Crystal record: CuAsN2 (P1)

This crystal was modelled from CuPN2 (I-42d) by replacing P by As, then rearranging the As and Cu atoms into a pattern of space group P1.

Method
The geometry is from r2SCAN (VASP, 520 eV cutoff). Values from PBEsol (VASP) and the machine-learned potential PET-MAD-S 1.6 follow a separate relaxation.

Computing times, on virtual CPUs of a shared Intel Xeon server
Method | k-points | One run
r2SCAN (VASP) | 7×7×5 | not given
PBEsol (VASP) | 7×7×5 | not given
SCAN (VASP) | 7×7×5 | not given
PET-MAD-S 1.6 | n/a | under 1 s on 1 CPU
PBEsol+DMFT (w2dynamics) | 6×6×6 | 23 min on 16 CPUs
One run is the wall time to compute the 16-atom cell from scratch, at fixed geometry with those k-points, plus any analysis of its bands, orbitals and charges, which differs between methods. DMFT's k-points and times are for primitive cells, which can have fewer atoms, and one run covers its bands and all the iterations of its loop.

Optical values are for the mean permittivity over polarisations, from direct transitions, broadened by 0.1 eV or more, and lack excitons, local fields and phonons. They have a k-mesh of their own (10×10×8), which can leave them a few per cent off. Free electrons have Gaussian fillings of 0.2 eV here, and an assumed damping of 0.1 eV. In tests on known metals, the reflectance of orange or red light was typically 5 points off, but up to 30 in coloured ones such as copper and gold.

Structure
The crystal is triclinic (P1). Its primitive cell in extended XYZ format, in Å:
16
Lattice="2.1235 2.3848 -4.3964 2.202 2.5127 4.509 4.331 -4.9045 -0.0261" pbc="T T T"
N 3.36 2.96 -0.847
N 3.214 -1.25 -1.149
N 3.041 1.185 1.326
N 5.526 -0.939 -3.154
N 5.359 -3.683 -0.955
N 5.462 1.289 -1.291
N 5.528 -1.295 0.943
N 3.118 1.376 -3.326
As 4.234 2.264 -2.199
As 2.131 2.207 0.115
As 4.533 -2.225 2.268
As 6.225 -2.263 -4.313
Cu 4.312 -2.334 -2.223
Cu 2.136 -2.314 -0.045
Cu 2.181 -0.047 -2.138
Cu 4.409 -0.142 -0.244

Stability
At 0 K, PET-MAD-S 1.6 finds no imaginary vibration in a supercell of 32 atoms. In r2SCAN another ordering, of space group Fdd2, lies 184 meV/atom lower.

Properties
Property | Method and value
Formation energy (eV/atom) | r2SCAN gives 0.535, PBEsol gives 0.515, PET-MAD-S 1.6 gives 0.561
Volume per atom (Å³) | r2SCAN gives 11.80, PBEsol gives 11.60, PET-MAD-S 1.6 gives 11.66
Reflectance at 589 nm (%) | r2SCAN gives 20.2, PBEsol gives 24.6
Refractive index at 589 nm | r2SCAN gives 1.80, PBEsol gives 2.31

It has no band gap in r2SCAN, and the states at the Fermi level are mainly Cu d and N p. In GPAW, PBEsol gives a formation energy of 0.569 eV/atom (while in VASP it gives 0.515 eV/atom). Dynamical mean-field theory (PBEsol+DMFT in w2dynamics; U = 9.4 eV and J = 0.98 eV on Cu d; a static U of 2 eV on As p and 6 eV on N p) describes the paramagnet at 600 K. Such results depend on U and J, and some true Mott insulators stay metals. The paramagnet is a Fermi liquid. It has a mass enhancement of 1.0 and no large unscreened d moment.